ScIn3Al4N8 (P3m1)

The starting structure is that of AlN (P6_3mc), with 3/8 of the Al replaced by In and 1/8 of the Al replaced by Sc in one ordered arrangement.

VASP relaxed the cell in r2SCAN, with PBE PAW potentials (N, Al, Sc_sv, In_d), a 520 eV cutoff, Gaussian smearing of 0.02 eV. A copy was also relaxed with PBEsol (VASP), the machine-learned potential MACE-MPA-0 and BEEF-vdW (VASP).

Computing times, on virtual CPUs of a shared Intel Xeon server
Method | k-points | One run
r2SCAN (VASP) | 9×9×1 | not given
r2SCAN (GPAW) | 9×9×1 | 14 min on 8 CPUs
PBEsol (VASP) | 9×9×1 | not given
BEEF-vdW (VASP) | 9×9×1 | not given
DD-r2SCANH (VASP) | 5×5×1 | not given
HSE06 (VASP) | 5×5×1 | not given
MACE-MPA-0 | n/a | under 1 s on 1 CPU
One run is the wall time to compute the 16-atom cell from scratch, at fixed geometry with those k-points, plus any analysis of its bands, orbitals and charges, which differs between methods. One run of DD-r2SCANH (VASP) leaves out the run for its permittivity.

BEEF-vdW is a GGA with nonlocal correlation for dispersion forces, fitted with surface chemistry in mind.

Property | Method and value
Formation energy (eV/atom) | r2SCAN gives −1.001, PBEsol gives −0.878, MACE-MPA-0 gives −0.818, BEEF-vdW gives −0.737
Bulk modulus (GPa) | MACE-MPA-0 gives 152

At 0 K, MACE-MPA-0 finds no imaginary vibration in a supercell of 64 atoms.

The crystal is trigonal (P3m1). Its primitive cell in fractional coordinates:
a, b, c = 3.314, 3.314, 21.563 Å; α, β, γ = 90°, 90°, 120°
N 0 0 0.7655
N 0.3333 0.6667 0.9072
N 0 0 0.5424
N 0.3333 0.6667 0.6538
N 0 0 0.2701
N 0.3333 0.6667 0.4028
N 0 0 0.0462
N 0.3333 0.6667 0.1574
Al 0.3333 0.6667 0.741
Al 0 0 0.6291
Al 0.3333 0.6667 0.2445
Al 0 0 0.1329
Sc 0 0 0.369
In 0 0 0.8677
In 0.3333 0.6667 0.5033
In 0.3333 0.6667 0.0072

Sc has 4 N at 2.05 to 2.13 Å; Al has 4 N at 1.87 to 1.99 Å; In has 4 N at 2.09 to 2.20 Å.